Relaxed structures: Ti3Nb2W2N7

The amount of Ta in Ti3Nb2W2N7 was varied, by putting it in place of one Nb atom (site 1 of 2) in cells of 42 and 28 atoms. In each cell the atoms and the lattice relaxed.

Ta substituting for Nb (site 1 of 2) in Ti3Nb2W2N7 (P3m1), 16.7% Ta, relaxed in r2SCAN:
{"group": "P31m", "cell": {"a": 5.004, "c": 19.653}, "sites": [["N", "3c", 0, 0.6664, 0.8584], ["N", "3c", 0, 0.6665, 0.2902], ["N", "3c", 0, 0.6666, 0.4258], ["N", "3c", 0, 0.6666, 0.7153], ["N", "3c", 0, 0.6667, 0.5693], ["N", "3c", 0, 0.6693, 0.996], ["N", "3c", 0, 0.6695, 0.1447], ["Nb", "1a", 0, 0, 0.6423], ["Nb", "2b", "1/3", "2/3", 0.0733], ["Nb", "2b", "1/3", "2/3", 0.6423], ["Ta", "1a", 0, 0, 0.0738], ["Ti", "1a", 0, 0, 0.2157], ["Ti", "1a", 0, 0, 0.5012], ["Ti", "1a", 0, 0, 0.7836], ["Ti", "2b", "1/3", "2/3", 0.2152], ["Ti", "2b", "1/3", "2/3", 0.5012], ["Ti", "2b", "1/3", "2/3", 0.7836], ["W", "1a", 0, 0, 0.3581], ["W", "1a", 0, 0, 0.9261], ["W", "2b", "1/3", "2/3", 0.3581], ["W", "2b", "1/3", "2/3", 0.9264]]}

Ta substituting for Nb (site 1 of 2) in Ti3Nb2W2N7 (P3m1), 16.7% Ta, relaxed in PBEsol:
{"group": "P31m", "cell": {"a": 4.978, "c": 19.518}, "sites": [["N", "3c", 0, 0.6664, 0.8577], ["N", "3c", 0, 0.6665, 0.2895], ["N", "3c", 0, 0.6666, 0.7152], ["N", "3c", 0, 0.6666, 0.4264], ["N", "3c", 0, 0.6667, 0.5695], ["N", "3c", 0, 0.6689, 0.145], ["N", "3c", 0, 0.669, 0.9965], ["Nb", "1a", 0, 0, 0.6423], ["Nb", "2b", "1/3", "2/3", 0.0732], ["Nb", "2b", "1/3", "2/3", 0.6423], ["Ta", "1a", 0, 0, 0.0736], ["Ti", "1a", 0, 0, 0.2157], ["Ti", "1a", 0, 0, 0.501], ["Ti", "1a", 0, 0, 0.7838], ["Ti", "2b", "1/3", "2/3", 0.2152], ["Ti", "2b", "1/3", "2/3", 0.501], ["Ti", "2b", "1/3", "2/3", 0.7838], ["W", "1a", 0, 0, 0.3581], ["W", "1a", 0, 0, 0.9261], ["W", "2b", "1/3", "2/3", 0.3581], ["W", "2b", "1/3", "2/3", 0.9263]]}

Ta substituting for Nb (site 1 of 2) in Ti3Nb2W2N7 (P3m1), 16.7% Ta, relaxed in HSE06:
{"group": "P31m", "cell": {"a": 4.978, "c": 19.557}, "sites": [["N", "3c", 0, 0.6663, 0.8586], ["N", "3c", 0, 0.6665, 0.2903], ["N", "3c", 0, 0.6666, 0.7151], ["N", "3c", 0, 0.6666, 0.4259], ["N", "3c", 0, 0.6667, 0.5694], ["N", "3c", 0, 0.6689, 0.1447], ["N", "3c", 0, 0.6689, 0.9958], ["Nb", "1a", 0, 0, 0.6422], ["Nb", "2b", "1/3", "2/3", 0.0734], ["Nb", "2b", "1/3", "2/3", 0.6422], ["Ta", "1a", 0, 0, 0.0739], ["Ti", "1a", 0, 0, 0.2157], ["Ti", "1a", 0, 0, 0.5013], ["Ti", "1a", 0, 0, 0.7833], ["Ti", "2b", "1/3", "2/3", 0.2152], ["Ti", "2b", "1/3", "2/3", 0.5013], ["Ti", "2b", "1/3", "2/3", 0.7834], ["W", "1a", 0, 0, 0.3582], ["W", "1a", 0, 0, 0.9261], ["W", "2b", "1/3", "2/3", 0.3582], ["W", "2b", "1/3", "2/3", 0.9263]]}

Ta substituting for Nb (site 1 of 2) in Ti3Nb2W2N7 (P3m1), 25% Ta, relaxed in r2SCAN:
28
Lattice="2.8888 0 0 -1.4444 2.5018 0 0 0 39.3128" pbc="T T T"
Ta 0 0 1.441
N 1.444 0.834 2.833
Ti 0 0 4.233
N 1.444 0.834 5.702
W 0 0 7.038
N 1.444 0.834 8.369
Ti 0 0 9.851
N 1.444 0.834 11.191
Nb 0 0 12.625
N 1.444 0.834 14.06
Ti 0 0 15.402
N 1.444 0.834 16.873
W 0 0 18.207
N 1.444 0.834 19.571
Nb 0 0 21.101
N 1.444 0.834 22.508
Ti 0 0 23.888
N 1.444 0.834 25.361
W 0 0 26.696
N 1.444 0.834 28.027
Ti 0 0 29.508
N 1.444 0.834 30.848
Nb 0 0 32.283
N 1.444 0.834 33.717
Ti 0 0 35.06
N 1.444 0.834 36.531
W 0 0 37.864
N 1.444 0.834 39.247

Ta substituting for Nb (site 1 of 2) in Ti3Nb2W2N7 (P3m1), 25% Ta, relaxed in PBEsol:
28
Lattice="2.8736 0 0 -1.4368 2.4886 0 0 0 39.0465" pbc="T T T"
Ta 0 0 1.43
N 1.437 0.83 2.823
Ti 0 0 4.208
N 1.437 0.83 5.654
W 0 0 6.992
N 1.437 0.83 8.326
Ti 0 0 9.783
N 1.437 0.83 11.119
Nb 0 0 12.542
N 1.437 0.83 13.965
Ti 0 0 15.304
N 1.437 0.83 16.747
W 0 0 18.084
N 1.437 0.83 19.451
Nb 0 0 20.956
N 1.437 0.83 22.358
Ti 0 0 23.726
N 1.437 0.83 25.175
W 0 0 26.513
N 1.437 0.83 27.846
Ti 0 0 29.303
N 1.437 0.83 30.64
Nb 0 0 32.063
N 1.437 0.83 33.485
Ti 0 0 34.824
N 1.437 0.83 36.266
W 0 0 37.604
N 1.437 0.83 38.988

Ta substituting for Nb (site 1 of 2) in Ti3Nb2W2N7 (P3m1), 25% Ta, relaxed in HSE06:
28
Lattice="2.8739 0 0 -1.437 2.4889 0 0 0 39.121" pbc="T T T"
Ta 0 0 1.438
N 1.437 0.83 2.824
Ti 0 0 4.217
N 1.437 0.83 5.681
W 0 0 7.009
N 1.437 0.83 8.333
Ti 0 0 9.809
N 1.437 0.83 11.141
Nb 0 0 12.565
N 1.437 0.83 13.99
Ti 0 0 15.324
N 1.437 0.83 16.798
W 0 0 18.12
N 1.437 0.83 19.474
Nb 0 0 21
N 1.437 0.83 22.393
Ti 0 0 23.77
N 1.437 0.83 25.237
W 0 0 26.564
N 1.437 0.83 27.888
Ti 0 0 29.364
N 1.437 0.83 30.696
Nb 0 0 32.12
N 1.437 0.83 33.546
Ti 0 0 34.879
N 1.437 0.83 36.353
W 0 0 37.675
N 1.437 0.83 39.045
